Computed properties of W2SnTe2S2Se2 (P1)

W2SnTe2S2Se2 was modelled from W2SnS4Se2 (Cm; itself made from WS2 by substitution) by replacing 50% of the S by Te in an ordered pattern.

How was it computed?
VASP relaxed the cell in rev-vdW-DF2, with PBE PAW potentials (S, Se, Sn_d, Te, W_sv), a 450 eV cutoff, Gaussian smearing of 0.1 eV. That geometry also served for r2SCAN+rVV10 (VASP).

Computing times, on virtual CPUs of a shared Intel Xeon server
Method | k-points | One run
rev-vdW-DF2 (VASP) | 6×5×4 | 3.5 min on 16 CPUs
r2SCAN+rVV10 (VASP) | 6×5×4 | 12 min on 16 CPUs
One run is the wall time to compute the 18-atom cell from scratch, at fixed geometry with those k-points, plus any analysis of its bands, orbitals and charges, which differs between methods.

The formation energy's elemental references include the S8 molecule. The density of states is a broadened average over interpolated bands, and can be 20% or more from the value at the Fermi level itself.

What does the calculation predict?
Property | Method and value
Formation energy (eV/atom) | rev-vdW-DF2 gives −0.281
Volume per atom (Å³) | rev-vdW-DF2 gives 24.27
Density of states within 0.4 eV of E_F (states/eV per atom) | rev-vdW-DF2 gives 0.34, r2SCAN+rVV10 gives 0.28

It has no band gap in rev-vdW-DF2, and the states at the Fermi level are mainly W d and Te p.

What is known of its stability?
Its rev-vdW-DF2 energy of mixing from W2SnS4Se2 and W2SnTe4Se2 in the Cm structure is +11 meV/atom.

Where are the atoms?
The crystal is triclinic (P1). Its primitive cell in POSCAR format:
W2SnTe2S2Se2
1.0
0.1722 6.7863 0.1759
2.0463 -3.5072 -6.7546
-9.6236 1.4515 0.0406
S Te Se Sn W
4 4 4 2 4
Direct
0.7406 0.2159 0.5568
0.0528 0.7879 0.4635
0.3287 0.7737 0.1699
0.3566 0.2257 0.9774
0.2839 0.3028 0.5894
0.4847 0.7046 0.4535
0.8017 0.7148 0.1641
0.8865 0.2761 0.9722
0.0617 0.246 0.2778
0.5724 0.266 0.278
0.1238 0.7466 0.861
0.6291 0.7631 0.8704
0.854 0.9976 0.6672
0.3544 0.0054 0.6864
0.665 0.0053 0.3157
0.1873 0.0039 0.3174
0.9917 0.9994 0.025
0.4747 0.0019 0.0292